Orthorhombic Nb4VCr from first principles

Nb4VCr was derived from V5Cr (Cmmm) by replacing 80% of the V by Nb in an ordered pattern.

The DFT code relaxed the cell in r2SCAN, with the DFT code's soft PAW datasets, plane waves to 500 eV, Gaussian smearing of 0.1 eV. A copy was also relaxed with PBEsol and the machine-learned potential PET-OMat-S.

Computing times, on virtual CPUs of a shared AMD EPYC server
Method | k-points | One run
r2SCAN | 9×9×12 | 2.9 min on 1 CPU
PBEsol | 9×9×12 | 90 s on 1 CPU
r2SCAN (second run) | 9×9×12 | 2 min on 2 CPUs
PET-OMat-S | n/a | under 1 s on 1 CPU
One run is the wall time to compute the 6-atom cell from scratch, at fixed geometry with those k-points, plus any analysis of its bands, orbitals and charges, which differs between methods.

The properties listed below are for a state with no moment on Cr. The density of states is a broadened average over interpolated bands, and can be 20% or more from the value at the Fermi level itself.

The crystal is orthorhombic (Amm2). Its primitive cell in fractional coordinates:
a, b, c = 6.99, 6.99, 3.185 Å; α, β, γ = 90°, 90°, 141.41°
Nb 0.0051 0.9949 0
Nb 0.6566 0.3434 0
Nb 0.3384 0.6616 0
Nb 0.8327 0.1673 0.5
V 0.1646 0.8354 0.5
Cr 0.5026 0.4974 0.5

Formation energy (eV/atom): r2SCAN gives 0.113, PBEsol gives 0.068, PET-OMat-S gives 0.076
Volume per atom (Å³): r2SCAN gives 16.18, PBEsol gives 15.75, PET-OMat-S gives 16.46
Bulk modulus (GPa): PBEsol gives 191, PET-OMat-S gives 176
Density of states within 0.4 eV of E_F (states/eV per atom): r2SCAN gives 1.30, PBEsol gives 1.32
Shear modulus (GPa): PBEsol gives 33, PET-OMat-S gives 21
Debye temperature from elasticity (K): PBEsol gives 268, PET-OMat-S gives 217

It has no band gap in r2SCAN, and the states at the Fermi level are mainly Nb d and V d.

At 0 K, r2SCAN finds no imaginary vibration at the zone centre. In r2SCAN it is unstable against its elements.